Relaxed structures: NbOBrI

Biaxial strain was applied to a sheet of NbOBrI in its plane. Positive strain is tensile. Only the atoms relaxed in the strained cells.

A sheet of NbOBrI, relaxed in PBEsol (VASP):
8
Lattice="3.8597 0 0 0 7.2741 0 0 0 17.2037" pbc="T T F"
Br 3.853 0 6.514
I 0.005 3.637 6.705
Nb 3.764 1.5 8.602
O 1.909 1.551 8.602
O 1.909 5.723 8.602
Nb 3.764 5.774 8.602
I 0.005 3.637 10.499
Br 3.853 0 10.69

A sheet of NbOBrI, -0.75% biaxial strain in its plane, relaxed in PBEsol (VASP):
8
Lattice="3.8285 0 0 0 7.2207 0 0 0 17.2037" pbc="T T F"
Br 3.802 0 6.507
I 3.803 3.61 6.686
Nb 3.792 1.492 8.602
O 1.885 1.553 8.602
O 1.885 5.668 8.602
Nb 3.792 5.729 8.602
I 3.803 3.61 10.518
Br 3.802 0 10.696

A sheet of NbOBrI, +0.75% biaxial strain in its plane, relaxed in PBEsol (VASP):
8
Lattice="3.8864 0 0 0 7.3299 0 0 0 17.2037" pbc="T T F"
Br 0.001 0 6.521
I 0.016 3.665 6.722
Nb 3.767 1.508 8.602
O 1.927 1.553 8.602
O 1.927 5.777 8.602
Nb 3.767 5.822 8.602
I 0.016 3.665 10.482
Br 0.001 0 10.683

A sheet of NbOBrI, +1.5% biaxial strain in its plane, relaxed in PBEsol (VASP):
8
Lattice="3.9153 0 0 0 7.3844 0 0 0 17.2037" pbc="T T F"
Br 0.008 0 6.528
I 0.027 3.692 6.738
Nb 3.771 1.517 8.602
O 1.947 1.557 8.602
O 1.947 5.828 8.602
Nb 3.771 5.868 8.602
I 0.027 3.692 10.466
Br 0.008 0 10.676
